Relaxed structures: Y3CoAl3Si2

One point defect at a time was put into Y3CoAl3Si2: Co-on-Al antisite; Si vacancy; Co-on-Si antisite. The perfect cell has 27 atoms. Its lattice was held, and the atoms relaxed.

Y3CoAl3Si2 (P31m), relaxed in r2SCAN (VASP):
{"group": "P31m", "cell": {"a": 6.85, "c": 4.156}, "sites": [["Al", "3c", 0, 0.7707, 0.5], ["Co", "1a", 0, 0, 0.9998], ["Si", "2b", "1/3", "2/3", 0.5], ["Y", "3c", 0, 0.4051, 0.0001]]}

Y3CoAl3Si2 (P31m), relaxed in PBEsol (VASP):
{"group": "P31m", "cell": {"a": 6.803, "c": 4.115}, "sites": [["Al", "3c", 0, 0.2307, 0.5], ["Co", "1a", 0, 0, 0.0002], ["Si", "2b", "1/3", "2/3", 0.5], ["Y", "3c", 0, 0.5946, 0.9999]]}

A neutral Co-on-Al antisite in Y3CoAl3Si2 (P31m), 27-atom cell, spin-polarized, relaxed in r2SCAN (VASP):
27
Lattice="-6.8498 0 -4.1555 3.4249 5.9321 -4.1555 3.4249 -5.9321 -4.1555" pbc="T T T"
Co 0.09 0 -12.363
Al 0.815 -1.362 -10.382
Al -1.54 0 -10.369
Al 0.815 1.362 -10.382
Y -1.394 -2.428 -8.298
Co 0.003 0 -8.29
Y 2.827 0 -8.328
Y -1.394 2.428 -8.298
Si 0.056 -3.993 -6.244
Si -3.435 -1.982 -6.239
Si 3.424 -1.978 -6.228
Al 0.794 -1.37 -6.238
Al -1.57 0 -6.231
Al 0.794 1.37 -6.238
Si -3.435 1.982 -6.239
Si 3.424 1.978 -6.228
Si 0.056 3.993 -6.244
Y 2.028 -3.567 -4.17
Y -1.393 -2.423 -4.164
Y -4.043 0 -4.155
Co -0.007 0 -4.15
Y -1.393 2.423 -4.164
Y 2.028 3.567 -4.17
Y 2.764 0 -4.135
Co -1.645 0 -2.267
Al 0.665 -1.318 -2.042
Al 0.665 1.318 -2.042

A neutral Co-on-Al antisite in Y3CoAl3Si2 (P31m), 27-atom cell, spin-polarized, relaxed in PBEsol (VASP):
27
Lattice="-6.8033 0 -4.1154 3.4017 5.8919 -4.1154 3.4017 -5.8919 -4.1154" pbc="T T T"
Co 0.071 0 -12.259
Al 0.818 -1.358 -10.281
Al -1.542 0 -10.252
Al 0.818 1.358 -10.281
Y -1.378 -2.421 -8.211
Co 0.009 0 -8.219
Y 2.808 0 -8.232
Y -1.378 2.421 -8.211
Si 0.1 -4.014 -6.184
Si -3.413 -1.968 -6.18
Si 3.404 -1.964 -6.161
Al 0.794 -1.368 -6.173
Al -1.571 0 -6.188
Al 0.794 1.368 -6.173
Si -3.413 1.968 -6.18
Si 3.404 1.964 -6.161
Si 0.1 4.014 -6.184
Y 2.013 -3.541 -4.122
Y -1.372 -2.405 -4.132
Y -4.02 0 -4.125
Co -0.014 0 -4.13
Y 2.73 0 -4.094
Y -1.372 2.405 -4.132
Y 2.013 3.541 -4.122
Co -1.668 0 -2.225
Al 0.632 -1.318 -2.033
Al 0.632 1.318 -2.033

A neutral Si vacancy in Y3CoAl3Si2 (P31m), 27-atom cell, relaxed in r2SCAN (VASP):
{"group": "R3", "cell": {"a": 11.864, "c": 12.467}, "sites": [["Al", "9b", 0.1488, 0.7468, 0.8338], ["Al", "9b", 0.1524, 0.7423, 0.1653], ["Al", "9b", 0.1532, 0.7427, 0.5008], ["Co", "9b", 0.002, 0.668, 0.3333], ["Si", "3a", 0, 0, 0.4944], ["Si", "3a", 0, 0, 0.8379], ["Si", "9b", 0.0027, 0.3356, 0.5002], ["Y", "9b", 0.0615, 0.1966, 0.0037], ["Y", "9b", 0.0621, 0.196, 0.6661], ["Y", "9b", 0.0631, 0.1992, 0.3305]]}

A neutral Si vacancy in Y3CoAl3Si2 (P31m), 27-atom cell, relaxed in PBEsol (VASP):
{"group": "R3", "cell": {"a": 11.784, "c": 12.346}, "sites": [["Al", "9b", 0.1502, 0.7466, 0.8339], ["Al", "9b", 0.1538, 0.7432, 0.1653], ["Al", "9b", 0.1539, 0.7431, 0.5007], ["Co", "9b", 0.0013, 0.6677, 0.3333], ["Si", "3a", 0, 0, 0.4948], ["Si", "3a", 0, 0, 0.8375], ["Si", "9b", 0.0029, 0.3354, 0.5002], ["Y", "9b", 0.0611, 0.1963, 0.0035], ["Y", "9b", 0.0621, 0.1959, 0.6661], ["Y", "9b", 0.0628, 0.1989, 0.3307]]}

A neutral Co-on-Si antisite in Y3CoAl3Si2 (P31m), 27-atom cell, relaxed in r2SCAN (VASP):
{"group": "R3", "cell": {"a": 11.864, "c": 12.467}, "sites": [["Al", "9b", 0.1484, 0.7393, 0.5], ["Al", "9b", 0.1532, 0.7429, 0.1655], ["Al", "9b", 0.1575, 0.7412, 0.8345], ["Co", "3a", 0, 0, 0.1669], ["Co", "9b", 0.0018, 0.6671, 0.3333], ["Si", "3a", 0, 0, 0.4979], ["Si", "3a", 0, 0, 0.8347], ["Si", "9b", 0.0054, 0.3351, 0.5002], ["Y", "9b", 0.0591, 0.1929, 0.0054], ["Y", "9b", 0.0597, 0.1946, 0.3281], ["Y", "9b", 0.0614, 0.1971, 0.6664]]}

A neutral Co-on-Si antisite in Y3CoAl3Si2 (P31m), 27-atom cell, relaxed in PBEsol (VASP):
{"group": "R3", "cell": {"a": 11.784, "c": 12.346}, "sites": [["Al", "9b", 0.1499, 0.74, 0.5], ["Al", "9b", 0.1542, 0.7434, 0.1654], ["Al", "9b", 0.1581, 0.7419, 0.8346], ["Co", "3a", 0, 0, 0.1668], ["Co", "9b", 0.0015, 0.6671, 0.3334], ["Si", "3a", 0, 0, 0.4978], ["Si", "3a", 0, 0, 0.8348], ["Si", "9b", 0.0055, 0.3354, 0.5001], ["Y", "9b", 0.0589, 0.1929, 0.0052], ["Y", "9b", 0.0597, 0.1947, 0.3285], ["Y", "9b", 0.0613, 0.1969, 0.6664]]}
